Relaxed structures: KMnSbI6

One point defect at a time was put into KMnSbI6: I vacancy; Sb-on-I antisite; K interstitial. The perfect cell has 27 atoms. Its lattice was held, and the atoms relaxed.

KMnSbI6 (P312), spin-polarized, relaxed in PBEsol:
{"group": "P312", "cell": {"a": 7.56, "c": 7.556}, "sites": [["I", "6l", 0.0163, 0.3776, 0.7234], ["K", "1a", 0, 0, 0], ["Mn", "1d", "1/3", "2/3", 0.5], ["Sb", "1f", "2/3", "1/3", 0.5]]}

A neutral I vacancy in KMnSbI6 (P312), 27-atom cell, spin-polarized, relaxed in PBEsol:
26
Lattice="7.5597 0 7.5556 -3.7798 6.5469 7.5556 -3.7798 -6.5469 7.5556" pbc="T T T"
I 2.848 -0.185 5.485
I -1.483 -2.44 5.564
K -0.186 0.744 6.901
I 1.229 2.516 9.529
I -2.428 -4.095 9.566
I -2.53 0.08 9.551
I -2.385 4.309 9.747
I 1.39 -2.227 9.805
I 4.903 -0.175 9.825
Mn -3.565 -1.927 11.006
Sb -0.004 -4.406 11.338
Mn 0.07 4.247 11.318
Mn 3.738 -2.233 11.367
Sb -3.801 2.24 11.352
Sb 3.925 2.074 11.557
I -4.77 -0.18 12.918
I -1.315 2.409 13.02
I 2.393 -4.05 13.118
I -1.88 -2.668 13.094
I 2.291 4.07 13.095
I 2.895 -0.162 13.203
K 3.738 6.529 15.044
K -0.055 -0.228 15.054
I 1.601 -2.444 17.329
I -2.746 -0.1 17.256
I 1.212 2.377 17.269

A neutral Sb-on-I antisite in KMnSbI6 (P312), 27-atom cell, spin-polarized, relaxed in PBEsol:
27
Lattice="7.5597 0 7.5556 -3.7798 6.5469 7.5556 -3.7798 -6.5469 7.5556" pbc="T T T"
Sb -1.241 2.619 5.288
I 2.786 -0.132 5.36
I -1.493 -2.569 5.675
K 0.028 -0.008 7.568
I 1.143 2.663 9.325
I -2.495 -4.117 9.634
I -2.783 -0.17 9.703
I -2.488 4.224 9.686
I 1.53 -2.204 9.792
I 5.113 -0.201 9.941
Mn -0.002 4.317 11.142
Sb -0.012 -4.353 11.31
Mn -3.847 -2.2 11.265
Sb -3.809 2.156 11.381
Sb 3.885 2.183 11.369
Mn 3.812 -2.171 11.476
I 2.3 4.216 12.877
I -1.631 -2.416 12.99
I -4.816 -0.234 13.003
I -1.262 2.467 12.952
I 2.357 -3.974 13.143
I 3.062 -0.029 13.238
K 0.018 -0.025 15.017
I -2.828 -0.02 17.113
I 1.55 -2.391 17.152
I 1.2 2.365 17.36
K -0.076 0.004 22.573

A neutral K interstitial in KMnSbI6 (P312), 27-atom cell, spin-polarized, relaxed in PBEsol:
{"group": "R32", "cell": {"a": 13.094, "c": 22.667}, "sites": [["I", "18f", 0.0756, 0.5318, 0.9226], ["I", "18f", 0.0817, 0.5284, 0.5862], ["I", "18f", 0.0931, 0.538, 0.2626], ["K", "3a", 0, 0, 0], ["K", "3b", 0, 0, 0.5], ["K", "6c", 0, 0, 0.1785], ["Mn", "9d", 0, 0.3373, 0], ["Sb", "9d", 0, 0.6678, 0]]}
